Relaxed structures: NbReS4

In NbReS4 at 1.5 GPa, every Re atom was replaced by Ta or W. Each began in the structure of NbReS4, and the atoms and the lattice relaxed at 1.5 GPa within its symmetry.

NbTaS4 (R3m), at 1.5 GPa, relaxed in PBE+D3(BJ) (VASP):
{"group": "R3m", "cell": {"a": 3.284, "c": 34.854}, "sites": [["Nb", "3a", 0, 0, 0.9998], ["S", "3a", 0, 0, 0.1216], ["S", "3a", 0, 0, 0.2116], ["S", "3a", 0, 0, 0.6217], ["S", "3a", 0, 0, 0.7115], ["Ta", "3a", 0, 0, 0.4998]]}

NbWS4 (R3m), at 1.5 GPa, relaxed in PBE+D3(BJ) (VASP):
{"group": "R3m", "cell": {"a": 3.213, "c": 34.842}, "sites": [["Nb", "3a", 0, 0, 0.9997], ["S", "3a", 0, 0, 0.1223], ["S", "3a", 0, 0, 0.211], ["S", "3a", 0, 0, 0.6209], ["S", "3a", 0, 0, 0.7121], ["W", "3a", 0, 0, 0.4999]]}
